Crystal record: YNi2Zn3 (P6/mmm)

The starting structure is a calculated one from the Open Quantum Materials Database.

Structure relaxed by r2SCAN in a DFT program. Relaxed separately: the hybrid HSE06.

Computing times, on virtual CPUs of a shared AMD EPYC server
Method | k-points | One run
r2SCAN | 9×9×9 | 37 s on 1 CPU
r2SCAN+rVV10 | 9×9×9 | 29 s on 1 CPU
HISS | 7×7×7 | 39 s on 4 CPUs
HSE06 | 7×7×7 | 44 s on 4 CPUs
PBEsol+DMFT (w2dynamics) | 12×12×12 | not given
One run is the wall time to compute the 6-atom cell from scratch, at fixed geometry with those k-points, plus any analysis of its bands, orbitals and charges, which differs between methods. DMFT's k-points and times are for primitive cells, which can have fewer atoms, and one run covers its bands and all the iterations of its loop.

The properties listed below are for a state with no moment on Ni. The plasma energy is the unscreened one, from the bands' slopes on the Fermi surface, which was sampled on a fine grid of its own, and not on the k-mesh. It is not the plasmon's energy, which is shifted by transitions between bands. Among metals that have been measured, Drude fits to optical data mostly come within 10% of such values for simple and noble metals. They are up to about 40% lower for transition metals and their compounds, and lower still for strongly correlated ones. The mean over directions is a root mean square. The resistivity is only the part that phonons cause in a perfect, ordered crystal, by the Boltzmann equation with harmonic phonons and no thermal expansion. In tests, half of 74 compounds measured 1.1 to 2 times r2SCAN's value, or 1.2 to 2.1 times PBEsol's, in part from their defects. A quarter measured more, carbides often several times as much, and a few about a third less than was computed. The mean over directions is the inverse of the mean conductivity, and is near a polycrystal's value. HSE06 tends to make a metal's bands too wide and its moments too large, so a GGA is often nearer to measurement.

The crystal is hexagonal (P6/mmm). Its primitive cell in fractional coordinates:
a, b, c = 5.086, 5.086, 4.027 Å; α, β, γ = 90°, 90°, 120°
Ni 0.3333 0.6667 0
Ni 0.6667 0.3333 0
Zn 0.5 0 0.5
Zn 0.5 0.5 0.5
Zn 0 0.5 0.5
Y 0 0 0

Property | r2SCAN | HSE06
Formation energy (eV/atom) | −0.411 | −0.395
Volume per atom (Å³) | 15.03 | 15.43
Resistivity from phonons at 300 K (mean over directions), in μΩ cm | 12.8 | n/a
Drude plasma energy (mean over directions), in eV | 5.70 | n/a

It has no band gap in r2SCAN. It has none in HISS or HSE06 either. Dynamical mean-field theory (PBEsol+DMFT in w2dynamics; U = 8.5 eV and J = 0.93 eV on Ni d) describes the paramagnet at 600 K. Such results depend on U and J. The paramagnet is a Fermi liquid. It has a mass enhancement of 1.1 and no large unscreened d moment.

At 0 K, r2SCAN finds no imaginary vibration in a supercell of 72 atoms.